Relaxed structures: Mg2LaNbN4

In Mg2LaNbN4, one La atom in 4 was replaced by Ba, Ce or Pr. All runs used one cell of 32 atoms, in which the atoms and the lattice relaxed.

Mg2LaNbN4 (Pmn21), relaxed in PBEsol:
{"group": "Pmn2_1", "cell": {"a": 7.388, "b": 5.938, "c": 5.408}, "sites": [["La", "2a", 0, 0.1769, 0.9991], ["Mg", "4b", 0.2491, 0.331, 0.5137], ["N", "2a", 0, 0.1348, 0.4675], ["N", "2a", 0, 0.7891, 0.8775], ["N", "4b", 0.2174, 0.6617, 0.3971], ["Nb", "2a", 0, 0.8062, 0.5197]]}

Ba substituting for La in Mg2LaNbN4 (Pmn21), 1 in 4, spin-polarized, relaxed in PBEsol:
32
Lattice="0 5.8755 -5.4853 0 -5.8437 -5.4507 -7.4805 0.0159 -5.468" pbc="T T T"
N -5.213 -2.024 -11.6
N -3.755 0.841 -11.143
Mg -5.631 1.936 -10.85
Mg -5.572 -3.916 -10.838
Nb -3.722 -1.099 -10.816
N -3.77 -1.196 -8.872
N -3.71 4.664 -8.89
N -5.854 -3.827 -8.775
N -5.862 1.975 -8.773
N -1.626 2.033 -8.792
N 0 -0.768 -8.456
La -3.743 -4.742 -8.171
Mg -1.861 -1.893 -8.172
La -3.737 1.117 -8.188
Mg -5.62 3.967 -8.189
Mg -5.614 -1.891 -8.069
Nb 0 1.184 -8.12
Mg -1.867 3.968 -8.086
N 0 1.357 -6.211
N 0 -4.534 -6.099
N -2.267 -2.04 -6.132
N -5.369 -1.967 -5.988
N -2.112 3.893 -6.006
N -3.725 0.825 -5.675
La 0 4.818 -5.525
Mg -1.909 -3.932 -5.37
Ba 0 -1.184 -5.424
Mg -1.849 1.92 -5.382
Nb -3.758 -1.114 -5.348
N -1.618 1.959 -3.305
N 0 -0.794 -2.693
Nb 0 1.152 -2.578

Ba substituting for La in Mg2LaNbN4 (Pmn21), 1 in 4, spin-polarized, relaxed in r2SCAN:
32
Lattice="0 5.883 -5.5306 0 -5.8629 -5.5083 -7.4884 0.01 -5.5195" pbc="T T T"
N -5.211 -2.05 -11.72
N -3.754 0.832 -11.232
Mg -5.586 -3.94 -10.93
Nb -3.722 -1.11 -10.908
Mg -5.645 1.935 -10.94
N -3.768 -1.226 -8.964
N -3.72 4.646 -8.975
N -5.867 -3.837 -8.87
N -5.874 1.98 -8.864
N -1.621 2.036 -8.881
N 0 -0.776 -8.529
La -3.746 -4.759 -8.251
La -3.742 1.114 -8.262
Mg -5.636 3.964 -8.259
Mg -1.852 -1.909 -8.248
Nb 0 1.181 -8.183
Mg -1.863 3.965 -8.156
Mg -5.626 -1.908 -8.145
N 0 1.374 -6.272
N 0 -4.539 -6.173
N -2.277 -2.06 -6.201
N -5.356 -1.98 -6.063
N -2.133 3.893 -6.074
N -3.734 0.822 -5.713
La 0 4.82 -5.571
Ba 0 -1.214 -5.487
Mg -1.902 -3.95 -5.411
Nb -3.766 -1.12 -5.389
Mg -1.843 1.924 -5.421
N -1.614 1.97 -3.344
N 0 -0.796 -2.725
Nb 0 1.151 -2.602

Ba substituting for La in Mg2LaNbN4 (Pmn21), 1 in 4, spin-polarized, relaxed in HSE06:
32
Lattice="0 5.8868 -5.5049 0 -5.8747 -5.4913 -7.4648 0.006 -5.4981" pbc="T T T"
N -5.202 -2.048 -11.667
N -3.733 0.817 -11.19
Mg -5.573 -3.95 -10.888
Nb -3.704 -1.112 -10.862
Mg -5.633 1.931 -10.899
N -3.755 -1.226 -8.933
N -3.71 4.655 -8.94
N -5.848 -3.855 -8.826
N -5.854 1.972 -8.82
N -1.616 2.026 -8.833
N 0 -0.775 -8.505
La -3.734 -4.785 -8.227
Mg -1.842 -1.92 -8.228
La -3.731 1.095 -8.234
Mg -5.623 3.96 -8.234
Mg -5.61 -1.921 -8.114
Nb 0 1.171 -8.147
Mg -1.855 3.96 -8.121
N 0 -4.553 -6.16
N -2.263 -2.054 -6.169
N 0 1.345 -6.249
N -5.337 -1.981 -6.028
N -2.128 3.9 -6.035
N -3.732 0.811 -5.692
La 0 4.847 -5.553
Ba 0 -1.231 -5.487
Mg -1.892 -3.956 -5.39
Nb -3.76 -1.119 -5.364
Mg -1.832 1.925 -5.4
N -1.611 1.966 -3.322
N 0 -0.787 -2.722
Nb 0 1.15 -2.597

Ce substituting for La in Mg2LaNbN4 (Pmn21), 1 in 4, spin-polarized, relaxed in PBEsol:
32
Lattice="0 5.9657 -5.3834 0 -5.9757 -5.3943 -7.3404 -0.005 -5.3888" pbc="T T T"
N -5.33 -2.009 -11.292
N -3.65 0.793 -10.942
Mg -5.531 -4.001 -10.707
Nb -3.683 -1.159 -10.669
Mg -5.486 1.965 -10.702
N -3.648 -1.265 -8.742
N -3.692 4.705 -8.737
N -5.743 -3.961 -8.632
N -5.743 2.035 -8.627
N -1.598 2.01 -8.626
N 0 -0.804 -8.255
La -3.669 -4.935 -8.093
La -3.671 1.036 -8.088
Mg -5.51 -1.988 -8.042
Mg -1.813 -1.981 -7.989
Nb 0 1.144 -7.97
Mg -5.528 3.989 -7.983
Mg -1.83 3.983 -8.037
N 0 -4.778 -6.07
N -5.246 -2.033 -5.965
N 0 1.235 -6.027
N -2.095 3.938 -5.96
N -2.011 -2.004 -5.903
N -3.691 0.798 -5.553
Ce 0 -1.014 -5.39
La 0 4.888 -5.383
Mg -1.809 -3.996 -5.318
Nb -3.657 -1.154 -5.28
Mg -1.854 1.97 -5.313
N -1.598 2.04 -3.239
N 0 -0.807 -2.961
Nb 0 1.147 -2.612

Ce substituting for La in Mg2LaNbN4 (Pmn21), 1 in 4, spin-polarized, relaxed in r2SCAN:
32
Lattice="0 5.9431 -5.4498 0 -5.9454 -5.4524 -7.387 -0.0012 -5.4511" pbc="T T T"
N -5.315 -2.003 -11.455
N -3.688 0.802 -11.07
Mg -5.547 -3.971 -10.817
Nb -3.695 -1.155 -10.789
Mg -5.532 1.967 -10.816
N -3.685 -1.274 -8.852
N -3.702 4.671 -8.851
N -5.79 -3.937 -8.746
N -5.789 2.024 -8.745
N -1.597 2.008 -8.744
N 0 -0.809 -8.348
La -3.693 -4.893 -8.177
La -3.694 1.052 -8.176
Mg -5.549 -1.974 -8.111
Mg -1.836 -1.97 -8.081
Nb 0 1.146 -8.06
Mg -5.551 3.974 -8.08
Mg -1.838 3.97 -8.11
N 0 -4.695 -6.136
N 0 1.255 -6.116
N -5.285 -2.021 -6.035
N -2.072 -2.002 -6.003
N -2.102 3.923 -6.034
N -3.7 0.803 -5.618
Ce 0 -1.033 -5.457
Mg -1.84 -3.97 -5.366
Mg -1.855 1.968 -5.365
La 0 4.878 -5.448
Nb -3.692 -1.154 -5.338
N -1.598 2.026 -3.293
N 0 -0.806 -2.94
Nb 0 1.15 -2.625

Pr substituting for La in Mg2LaNbN4 (Pmn21), 1 in 4, spin-polarized, relaxed in PBEsol:
32
Lattice="0 5.9487 -5.3796 0 -5.9477 -5.3785 -7.3702 0.0005 -5.3791" pbc="T T T"
N -5.331 -1.987 -11.268
N -3.675 0.804 -10.921
Mg -5.547 -3.973 -10.683
Nb -3.687 -1.148 -10.65
Mg -5.515 1.968 -10.687
N -3.666 -1.253 -8.72
N -3.705 4.695 -8.721
N -5.768 -3.944 -8.611
N -5.767 2.029 -8.615
N -1.602 2.004 -8.611
N 0 -0.808 -8.237
La -3.684 -4.895 -8.074
La -3.686 1.053 -8.075
Mg -5.54 -1.967 -8.034
Mg -1.823 -1.963 -7.971
Nb 0 1.143 -7.954
Mg -5.548 3.985 -7.972
Mg -1.83 3.982 -8.034
N 0 -4.736 -6.05
N -5.277 -2.017 -5.953
N 0 1.229 -6.014
N -2.093 3.931 -5.954
N -2.039 -1.988 -5.889
N -3.695 0.804 -5.542
Pr 0 -1.016 -5.403
La 0 4.876 -5.38
Mg -1.823 -3.974 -5.303
Nb -3.683 -1.149 -5.271
Mg -1.856 1.968 -5.308
N -1.603 2.029 -3.236
N 0 -0.806 -2.943
Nb 0 1.144 -2.608

Pr substituting for La in Mg2LaNbN4 (Pmn21), 1 in 4, spin-polarized, relaxed in r2SCAN:
32
Lattice="0 5.9453 -5.4439 0 -5.9448 -5.4434 -7.3833 0.0002 -5.4436" pbc="T T T"
N -5.324 -1.993 -11.424
N -3.683 0.806 -11.051
Mg -5.554 -3.967 -10.801
Nb -3.694 -1.151 -10.773
Mg -5.527 1.971 -10.804
N -3.676 -1.271 -8.836
N -3.708 4.674 -8.837
N -5.788 -3.937 -8.73
N -5.787 2.029 -8.732
N -1.595 2.008 -8.73
N 0 -0.809 -8.33
La -3.692 -4.889 -8.164
La -3.692 1.056 -8.165
Mg -5.548 -1.971 -8.111
Mg -1.829 -1.968 -8.061
Mg -5.554 3.977 -8.061
Mg -1.835 3.974 -8.112
Nb 0 1.147 -8.045
N 0 -4.71 -6.131
N 0 1.254 -6.103
N -5.279 -2.02 -6.033
N -2.059 -1.994 -5.981
N -2.104 3.925 -6.033
N -3.7 0.806 -5.607
Pr 0 -1.027 -5.46
Mg -1.829 -3.967 -5.357
Mg -1.857 1.971 -5.36
La 0 4.872 -5.436
Nb -3.69 -1.151 -5.329
N -1.596 2.028 -3.289
N 0 -0.809 -2.964
Nb 0 1.146 -2.63
